Relaxed structures: Ti3In

The outermost plane of In on both faces of a (0001) film of Ti3In was replaced by Ga, Sn or Hf. The film has 12 atoms in its cell. They relaxed, at the in-plane lattice that an earlier step gave it.

A (0001) film of Ti3In, about 7 Å thick, relaxed in PBEsol (Quantum ESPRESSO):
12
Lattice="5.8291 0 0 -2.9145 5.0481 0 0 0 17.7321" pbc="T T F"
In 2.915 1.683 6.357
Ti 0 1.701 6.579
Ti -1.441 4.198 6.579
Ti 1.441 4.198 6.579
Ti 1.443 0.833 8.866
Ti 4.386 0.833 8.866
In 0 3.365 8.866
Ti 2.915 3.382 8.866
Ti 0 1.701 11.153
Ti -1.441 4.198 11.153
Ti 1.441 4.198 11.153
In 2.915 1.683 11.375

A (0001) film of Ti3In, about 7 Å thick, with Ga for the outermost In, spin-polarized, relaxed in PBEsol (Quantum ESPRESSO):
12
Lattice="5.8291 0 0 -2.9145 5.0481 0 0 0 18.0334" pbc="T T F"
Ti 0 1.7 6.733
Ti -1.442 4.198 6.733
Ti 1.442 4.198 6.733
Ga 2.915 1.683 6.752
Ti 1.438 0.83 9.017
Ti 4.391 0.83 9.017
In 0 3.365 9.017
Ti 2.915 3.388 9.017
Ti 0 1.7 11.3
Ga 2.915 1.683 11.282
Ti -1.442 4.198 11.3
Ti 1.442 4.198 11.3

A (0001) film of Ti3In, about 7 Å thick, with Sn for the outermost In, spin-polarized, relaxed in PBEsol (Quantum ESPRESSO):
12
Lattice="5.8291 0 0 -2.9145 5.0481 0 0 0 18.0334" pbc="T T F"
Sn 2.915 1.683 6.481
Ti 0 1.703 6.737
Ti -1.44 4.197 6.737
Ti 1.44 4.197 6.737
Ti 1.435 0.828 9.017
Ti 4.394 0.828 9.017
In 0 3.365 9.017
Ti 2.915 3.391 9.017
Ti 0 1.703 11.297
Ti -1.44 4.197 11.297
Ti 1.44 4.197 11.297
Sn 2.915 1.683 11.553

A (0001) film of Ti3In, about 7 Å thick, with Hf for the outermost In, spin-polarized, relaxed in PBEsol (Quantum ESPRESSO):
12
Lattice="5.8291 0 0 -2.9145 5.0481 0 0 0 18.0334" pbc="T T F"
Hf 2.915 1.683 6.433
Ti 0 1.701 6.756
Ti -1.441 4.198 6.756
Ti 1.441 4.198 6.756
Ti 1.484 0.857 9.017
Ti 4.345 0.857 9.017
Ti 2.915 3.335 9.017
In 0 3.365 9.017
Ti 0 1.701 11.278
Ti -1.441 4.198 11.278
Ti 1.441 4.198 11.278
Hf 2.915 1.683 11.6
